Trigonal Hf8C5 from first principles

The starting structure is that of Ti8C5 (R-3m), with Ti replaced by Hf.

We optimised the atoms and lattice with plane-wave PBEsol in our DFT code, keeping the symmetry. For comparison we relaxed it with the machine-learned potential MACE-MPA-0.

Computing times, on virtual CPUs of a shared Intel Xeon (Granite Rapids) server
Method | k-points | One run
PBEsol (our DFT code) | 6×6×6 | 55 s on 4 CPUs
r2SCAN (VASP) | 6×6×6 | not given
MACE-MPA-0 | n/a | under 1 s on 1 CPU
One run is the wall time to compute the 13-atom cell from scratch, at fixed geometry with those k-points, plus any analysis of its bands, orbitals and charges, which differs between methods.

The density of states is a broadened average over interpolated bands, and can be 20% or more from the value at the Fermi level itself. The formation energy's elemental references include diamond-cubic C. A review of the runs doubts the density of states, as the average over energy may be far from the value at the Fermi level itself, and can even change the other way.

The crystal is trigonal (R-3m). Its primitive cell in POSCAR format:
Hf8C5
1.0
3.2537 1.8785 5.2878
-3.2537 1.8785 5.2878
0 -3.757 5.2878
C Hf
5 8
Direct
0 0 0.5
0.5 0 0
0 0.5 0
0.5 0.5 0.5
0 0 0
0.2498 0.7607 0.2498
0.2498 0.2498 0.7607
0.7607 0.2498 0.2498
0.2393 0.7502 0.7502
0.7502 0.2393 0.7502
0.7502 0.7502 0.2393
0.2448 0.2448 0.2448
0.7552 0.7552 0.7552

Property | Method and value
Formation energy (eV/atom) | PBEsol gives −0.822, MACE-MPA-0 gives −0.815
Bulk modulus (GPa) | MACE-MPA-0 gives 187
Density of states within 0.4 eV of E_F (states/eV per atom) | PBEsol gives 0.39

At 0 K, MACE-MPA-0 finds no imaginary vibration at the zone centre.